Relaxed structures: ScCu2

In ScCu2, every Cu atom was replaced by Ag or Au. Each began in the structure of ScCu2, and the atoms and the lattice relaxed within its symmetry.

ScCu2 (I4/mmm), relaxed in PBEsol (VASP):
{"group": "I4/mmm", "cell": {"a": 3.254, "c": 8.26}, "sites": [["Cu", "4e", 0, 0, 0.3259], ["Sc", "2a", 0, 0, 0]]}

ScCu2 (I4/mmm), relaxed in LDA (Quantum ESPRESSO):
{"group": "I4/mmm", "cell": {"a": 3.208, "c": 8.111}, "sites": [["Cu", "4e", 0, 0, 0.3259], ["Sc", "2a", 0, 0, 0]]}

ScAg2 (I4/mmm), relaxed in LDA (Quantum ESPRESSO):
{"group": "I4/mmm", "cell": {"a": 3.462, "c": 8.682}, "sites": [["Ag", "4e", 0, 0, 0.3332], ["Sc", "2a", 0, 0, 0]]}

ScAu2 (I4/mmm), relaxed in LDA (Quantum ESPRESSO):
{"group": "I4/mmm", "cell": {"a": 3.473, "c": 8.599}, "sites": [["Au", "4e", 0, 0, 0.3362], ["Sc", "2a", 0, 0, 0]]}

ScAu2 (I4/mmm), relaxed in PBE (CP2K):
{"group": "I4/mmm", "cell": {"a": 3.559, "c": 8.803}, "sites": [["Au", "4e", 0, 0, 0.3369], ["Sc", "2a", 0, 0, 0]]}

ScAg2 (I4/mmm), held on the lattice of ScCu2, relaxed in PBEsol (VASP):
{"group": "I4/mmm", "cell": {"a": 3.254, "c": 8.259}, "sites": [["Ag", "4e", 0, 0, 0.3331], ["Sc", "2a", 0, 0, 0]]}

ScAg2 (I4/mmm), held on the lattice of ScCu2, relaxed in LDA (Quantum ESPRESSO):
{"group": "I4/mmm", "cell": {"a": 3.205, "c": 8.106}, "sites": [["Ag", "4e", 0, 0, 0.3334], ["Sc", "2a", 0, 0, 0]]}

ScAg2 (I4/mmm), held on the lattice of ScCu2, relaxed in PBE (CP2K):
{"group": "I4/mmm", "cell": {"a": 3.316, "c": 8.339}, "sites": [["Ag", "4e", 0, 0, 0.3334], ["Sc", "2a", 0, 0, 0]]}
